Crystal record: LaPdSn4 (Cmcm)

This crystal was modelled from CaPdIn4 (Cmcm) by replacing In by Sn, then replacing Ca by La.

Structure relaxed by r2SCAN in the program VASP. Also run on that structure: GAM (VASP). Relaxed separately: PBEsol (VASP) and the machine-learned potential PET-OMAD-S.

Computing times, on virtual CPUs of a shared Intel Xeon server
Method | k-points | One run
r2SCAN (VASP) | 8×8×5 | not given
r2SCAN (GPAW) | 8×8×5 | 40 min on 8 CPUs
PBEsol (VASP) | 8×8×5 | not given
GAM (VASP) | 8×8×5 | not given
PET-OMAD-S | n/a | under 1 s on 1 CPU
One run is the wall time to compute the 12-atom cell from scratch, at fixed geometry with those k-points, plus any analysis of its bands, orbitals and charges, which differs between methods.

The cell's proportions changed by 34% as it relaxed. GAM is a nonseparable gradient functional of the Minnesota family, made for molecules, including those with transition metals. The density of states is a broadened average over interpolated bands, and can be 20% or more from the value at the Fermi level itself.

Property | r2SCAN | PBEsol | PET-OMAD-S | GAM
Formation energy (eV/atom) | −0.528 | −0.581 | −0.583 | n/a
Volume per atom (Å³) | 25.81 | 24.88 | 24.72 | n/a
Bulk modulus (GPa) | n/a | n/a | 68 | n/a
Density of states within 0.4 eV of E_F (states/eV per atom) | 0.46 | 0.49 | n/a | 0.56

It has no band gap in r2SCAN.

At 0 K, PET-OMAD-S finds no imaginary vibration in a supercell of 24 atoms.

The crystal is orthorhombic (Cmcm). Its primitive cell in POSCAR format:
LaPdSn4
1.0
2.212 -10.6583 0
2.212 10.6583 0
0 0 6.5677
La Pd Sn
2 2 8
Direct
0.5998 0.4002 0.75
0.4002 0.5998 0.25
0.3061 0.6939 0.75
0.6939 0.3061 0.25
0 0 0.5
0 0 0
0.4314 0.5686 0.75
0.5686 0.4314 0.25
0.8033 0.1967 0.5
0.1967 0.8033 0.5
0.1967 0.8033 0
0.8033 0.1967 0